Relaxed structures: WTi3Mo2C6

Films of WTi3Mo2C6 were cut with (100) or (110) faces. Each has the bulk's composition, and bare surfaces. Indices refer to the conventional cell of the ordered crystal (C2/m). The in-plane lattice was held at the bulk's, and all atoms relaxed.

The (110) surface of WTi3Mo2C6 (C2/m), 8.6 Å film, relaxed in r2SCAN:
36
Lattice="5.3373 0.0006 0 -1.7543 7.8902 0 0 0 20.6985" pbc="T T F"
C 2.579 3.534 6.438
C -0.886 7.583 6.453
Ti 3.521 5.548 6.615
Mo 1.679 1.631 6.748
C 1.885 6.28 7.414
C 0.054 2.367 7.454
Ti 4.539 0.335 7.553
W 1.057 4.323 7.598
Mo 0.13 7.029 8.244
C 2.693 1.195 8.388
Ti 3.692 3.151 8.36
C -0.835 5.103 8.358
C 0.019 0.003 9.346
C 1.833 3.96 9.364
Mo 0.865 1.982 9.524
Ti 2.734 5.938 9.46
Ti 3.586 0.794 10.349
W 0.041 4.739 10.349
C 0.967 6.704 10.331
C 4.452 2.775 10.368
Ti 2.685 3.542 11.239
Mo -0.783 7.496 11.174
C 3.586 5.519 11.334
C 1.816 1.585 11.353
C 4.48 0.394 12.31
C 0.916 4.375 12.34
Ti 1.726 6.329 12.339
Mo -0.048 2.449 12.455
Ti 2.634 1.254 13.145
W -0.975 5.156 13.1
C 0.027 7.112 13.244
C 3.534 3.199 13.285
Mo -1.598 7.848 13.95
Ti 1.897 3.931 14.083
C 0.968 1.896 14.246
C 2.84 5.945 14.261

The (110) surface of WTi3Mo2C6 (C2/m), 8.6 Å film, relaxed in PBEsol:
36
Lattice="5.2998 0 0 -1.7429 7.839 0 0 0 20.6985" pbc="T T F"
C 2.569 3.505 6.459
C -0.875 7.533 6.477
Ti 3.502 5.514 6.636
Mo 1.673 1.616 6.765
C 1.864 6.246 7.425
C 0.043 2.354 7.462
Ti 4.498 0.339 7.571
W 1.039 4.299 7.605
Mo 0.114 6.996 8.299
C 2.671 1.19 8.412
Ti 3.655 3.131 8.383
C -0.837 5.077 8.377
C 0.02 0.001 9.356
C 1.822 3.933 9.372
Mo 0.865 1.968 9.514
Ti 2.714 5.896 9.453
Ti 3.561 0.789 10.349
W 0.04 4.708 10.349
C 0.961 6.663 10.332
C 4.418 2.753 10.366
Ti 2.665 3.521 11.245
Mo -0.786 7.449 11.185
C 1.803 1.576 11.343
C 3.557 5.484 11.326
C 4.452 0.388 12.286
C 0.916 4.339 12.322
Ti 1.724 6.286 12.315
Mo -0.034 2.421 12.399
Ti 2.624 1.238 13.127
W -0.959 5.118 13.093
C 0.036 7.063 13.236
C 3.516 3.171 13.274
Mo -1.594 7.8 13.934
Ti 1.877 3.903 14.062
C 0.954 1.883 14.221
C 2.81 5.911 14.24
